Crystal record: Pr5Fe2Ga3 (Cmcm)

The starting structure is that of La5Ni2Al3 (Cmcm), with La replaced by Pr, Ni replaced by Fe, and Al replaced by Ga.

Method
VASP relaxed the atoms and the lattice in PBE, with PBE PAW potentials (Fe_pv, Ga_d, Pr_3), a 520 eV cutoff, Gaussian smearing of 0.1 eV and 4×4×3 k-points along the computed cell's own vectors. The spins are collinear and spin–orbit coupling is left out, so no moment has an orbital part. An atom's moment is the part within a sphere round it, so the atoms' moments needn't add up to the cell's. In a test, such moments on V to Ni lay typically 0.2 to 0.4 μB from measured ordered moments. In a test, a search of spin orders like the one below ended with antiparallel spins for three in four known antiferromagnets, and with parallel ones for seven in eight ferromagnets.

Computing times, on virtual CPUs of a shared server
Method | k-points | Work | Runs | Total CPU time
PBE (VASP) | 4×4×3 | 1 cell of 20 atoms, relaxed | 5 | 6.7 h
A total includes any relaxation, mostly from another method's geometry, and further runs for band edges, spin states, other properties or references, whose cells and meshes can differ.

The 4f electrons of Pr are frozen in the core, as in Pr³⁺, so no computed moment includes theirs. By Hund's rules the free ion has 3.2 μB, from spin and orbit together, and a crystal's field can lower that. The PBE formation energy is against the pure elements, each relaxed by the same method, and has no fitted corrections. In a test on known compounds, such values lay typically 0.05 eV per atom from measured enthalpies, and over 0.18 in one case of ten. It doesn't show whether the crystal is stable against other compounds.

Structure
The crystal is orthorhombic (Cmcm). Its 20-atom cell in JSON:
{"lattice_angstrom": [[7.0821, -3.3726, 0.0], [7.0821, 3.3726, 0.0], [0.0, 0.0, 10.3901]], "species": ["Fe", "Fe", "Fe", "Fe", "Ga", "Ga", "Ga", "Ga", "Ga", "Ga", "Pr", "Pr", "Pr", "Pr", "Pr", "Pr", "Pr", "Pr", "Pr", "Pr"], "fractional": [[0.149, 0.851, 0.0573], [0.149, 0.851, 0.4427], [0.851, 0.149, 0.5573], [0.851, 0.149, 0.9427], [0.3737, 0.6263, 0.25], [0.1554, 0.1554, 0.5], [0.1554, 0.1554, 0.0], [0.6263, 0.3737, 0.75], [0.8446, 0.8446, 0.5], [0.8446, 0.8446, 0.0], [0.6227, 0.6227, 0.5], [0.5598, 0.0203, 0.75], [0.3773, 0.3773, 0.0], [0.3773, 0.3773, 0.5], [0.4402, 0.9797, 0.25], [0.6227, 0.6227, 0.0], [0.8648, 0.1352, 0.25], [0.0203, 0.5598, 0.25], [0.9797, 0.4402, 0.75], [0.1352, 0.8648, 0.75]]}

Spin moments in μB, without the 4f electrons of Pr, in the same order of atoms:
PBE: 1.58 1.58 1.58 1.58 −0.02 −0.01 −0.01 −0.02 −0.01 −0.01 −0.08 −0.05 −0.08 −0.08 −0.05 −0.08 −0.13 −0.05 −0.05 −0.13

Results
Property | Method and value
Net spin moment of the 20-atom cell, without the 4f electrons of Pr | PBE gives 4.88 μB
Formation energy | PBE gives −0.273 eV/atom
Volume | PBE gives 24.82 Å³ per atom

In PBE the state given has parallel spins, and no gap or one of under 0.1 eV. Its spins started with sizes of 3 μB on Fe. The crystal was first relaxed from a start with parallel spins, and two other patterns of signs were then tried at that geometry. The first state is the one given. The nearest other had antiparallel spins that cancel, and lay within 1 meV per atom of Fe of it, above or below. So small a difference leaves the true order open. The relaxation kept the symmetry of the atoms and their starting spins. Any distortions of under 0.02 Å were then averaged out.